Relaxed structures: HfWSi

In HfWSi, one Hf atom in 8 was replaced by Sc or Nb. All runs used one cell of 24 atoms, in which the atoms and the lattice relaxed.

Sc substituting for Hf in HfWSi (Pnma), 1 in 8, relaxed in r2SCAN (VASP):
24
Lattice="0 -6.9947 0 6.9163 3.4973 0.0005 0.0005 -3.4973 8.1617" pbc="T T T"
W 4.376 -2.623 0.498
W 4.388 0.874 0.501
Si 1.774 -6.12 1.137
Si 1.772 -2.623 1.14
Hf 6.626 -0.873 1.36
Hf 6.626 2.621 1.36
Hf 3.169 -4.372 2.716
Hf 3.169 -0.874 2.716
Si 5.232 -2.623 2.939
Si 5.24 0.874 2.946
W 0.918 -6.12 3.582
W 0.925 -2.623 3.589
W 6.005 -4.364 4.573
W 6.005 -0.882 4.573
Si 1.682 -7.862 5.228
Si 1.682 -4.379 5.228
Sc 3.743 -6.12 5.43
Hf 3.751 -2.623 5.438
Hf 0.284 -9.618 6.802
Hf 0.292 -6.12 6.816
Si 5.135 -4.374 7.015
Si 5.135 -0.872 7.015
W 2.536 -7.872 7.671
W 2.536 -4.369 7.671

Sc substituting for Hf in HfWSi (Pnma), 1 in 8, relaxed in PBEsol (VASP):
24
Lattice="0 -6.9439 0 6.893 3.4719 0.001 0.0012 -3.4719 8.135" pbc="T T T"
W 4.358 -2.604 0.501
W 4.369 0.868 0.502
Si 1.766 -6.076 1.134
Si 1.763 -2.604 1.14
Hf 6.602 -0.867 1.354
Hf 6.602 2.603 1.354
Hf 3.156 -4.341 2.71
Hf 3.156 -0.867 2.71
Si 5.211 -2.604 2.93
Si 5.218 0.868 2.937
W 0.912 -6.076 3.565
W 0.92 -2.604 3.575
W 5.988 -4.334 4.564
W 5.988 -0.874 4.564
Si 1.683 -7.802 5.211
Si 1.683 -4.35 5.211
Sc 3.733 -6.076 5.413
Hf 3.739 -2.604 5.419
Hf 0.287 -9.548 6.78
Hf 0.291 -6.076 6.795
Si 5.119 -4.345 6.989
Si 5.119 -0.863 6.989
W 2.532 -7.812 7.642
W 2.532 -4.339 7.642

Nb substituting for Hf in HfWSi (Pnma), 1 in 8, relaxed in r2SCAN (VASP):
24
Lattice="0 -6.9844 0 6.8846 3.4922 0.0003 0.0004 -3.4922 8.1376" pbc="T T T"
W 4.359 -2.619 0.497
W 4.358 0.873 0.485
Si 1.765 -6.111 1.147
Si 1.764 -2.619 1.149
Hf 6.599 -0.876 1.356
Hf 6.599 2.622 1.356
Hf 3.159 -4.37 2.722
Hf 3.159 -0.869 2.722
Si 5.202 -2.619 2.933
Si 5.201 0.873 2.926
W 0.909 -6.111 3.579
W 0.926 -2.619 3.584
W 5.956 -4.375 4.564
W 5.956 -0.863 4.564
Si 1.703 -7.839 5.208
Si 1.703 -4.384 5.208
Nb 3.733 -6.111 5.415
Hf 3.728 -2.619 5.431
Hf 0.304 -9.604 6.774
Hf 0.273 -6.111 6.779
Si 5.109 -4.385 6.985
Si 5.109 -0.853 6.985
W 2.523 -7.851 7.644
W 2.523 -4.371 7.644

Nb substituting for Hf in HfWSi (Pnma), 1 in 8, relaxed in PBEsol (VASP):
24
Lattice="0 -6.935 0 6.8627 3.4675 -0.0006 -0.0007 -3.4675 8.1135" pbc="T T T"
W 4.343 -2.601 0.499
W 4.342 0.867 0.486
Si 1.758 -6.068 1.144
Si 1.757 -2.601 1.147
Hf 6.577 -0.869 1.348
Hf 6.577 2.603 1.348
Hf 3.148 -4.338 2.716
Hf 3.148 -0.863 2.716
Si 5.185 -2.601 2.921
Si 5.181 0.867 2.918
W 0.905 -6.068 3.563
W 0.919 -2.601 3.57
W 5.941 -4.344 4.554
W 5.941 -0.858 4.554
Si 1.699 -7.783 5.193
Si 1.699 -4.353 5.193
Nb 3.717 -6.068 5.401
Hf 3.718 -2.601 5.412
Hf 0.302 -9.536 6.755
Hf 0.272 -6.068 6.76
Si 5.093 -4.355 6.962
Si 5.093 -0.846 6.962
W 2.516 -7.796 7.616
W 2.516 -4.341 7.616
